Relaxed structures: InPO4

In InPO4, every P atom was replaced by As or Sb. Each began in the structure of InPO4, and the atoms and the lattice relaxed within its symmetry.

InPO4 (I-4), relaxed in HSE06 (VASP):
{"group": "I-4", "cell": {"a": 5.282, "c": 7.785}, "sites": [["In", "2a", 0, 0, 0], ["O", "8g", 0.1276, 0.2969, 0.8601], ["P", "2d", 0, 0.5, 0.75]]}

InAsO4 (I-4), relaxed in PBEsol (VASP):
{"group": "I-4", "cell": {"a": 5.501, "c": 7.509}, "sites": [["As", "2d", 0, 0.5, 0.75], ["In", "2a", 0, 0, 0], ["O", "8g", 0.1564, 0.2891, 0.872]]}

InAsO4 (I-4), relaxed in r2SCAN (VASP):
{"group": "I-4", "cell": {"a": 5.506, "c": 7.474}, "sites": [["As", "2d", 0, 0.5, 0.75], ["In", "2a", 0, 0, 0], ["O", "8g", 0.1531, 0.2908, 0.8723]]}

InSbO4 (I-4), relaxed in HSE06 (VASP):
{"group": "I-4", "cell": {"a": 5.86, "c": 8.261}, "sites": [["In", "2a", 0, 0, 0], ["O", "8g", 0.1307, 0.267, 0.8735], ["Sb", "2d", 0, 0.5, 0.75]]}

InSbO4 (I-4), relaxed in PBEsol (VASP) (doubtful: it relaxed to a cell whose proportions differ from the given one's by over 8%):
{"group": "I-4", "cell": {"a": 5.885, "c": 7.604}, "sites": [["In", "2a", 0, 0, 0], ["O", "8g", 0.152, 0.2706, 0.879], ["Sb", "2d", 0, 0.5, 0.75]]}

InSbO4 (I-4), relaxed in r2SCAN (VASP) (doubtful: it relaxed to a cell whose proportions differ from the given one's by over 8%):
{"group": "I-4", "cell": {"a": 5.889, "c": 7.666}, "sites": [["In", "2a", 0, 0, 0], ["O", "8g", 0.1471, 0.2714, 0.8784], ["Sb", "2d", 0, 0.5, 0.75]]}

InAsO4 (I-4), held on the lattice of InPO4, relaxed in HSE06 (VASP):
{"group": "I-4", "cell": {"a": 5.283, "c": 7.785}, "sites": [["As", "2d", 0, 0.5, 0.75], ["In", "2a", 0, 0, 0], ["O", "8g", 0.1636, 0.2888, 0.8683]]}

InAsO4 (I-4), held on the lattice of InPO4, relaxed in PBEsol (VASP):
{"group": "I-4", "cell": {"a": 5.22, "c": 7.672}, "sites": [["As", "2d", 0, 0.5, 0.75], ["In", "2a", 0, 0, 0], ["O", "8g", 0.1799, 0.2904, 0.8697]]}

InAsO4 (I-4), held on the lattice of InPO4, relaxed in r2SCAN (VASP):
{"group": "I-4", "cell": {"a": 5.21, "c": 7.653}, "sites": [["As", "2d", 0, 0.5, 0.75], ["In", "2a", 0, 0, 0], ["O", "8g", 0.178, 0.2921, 0.8696]]}
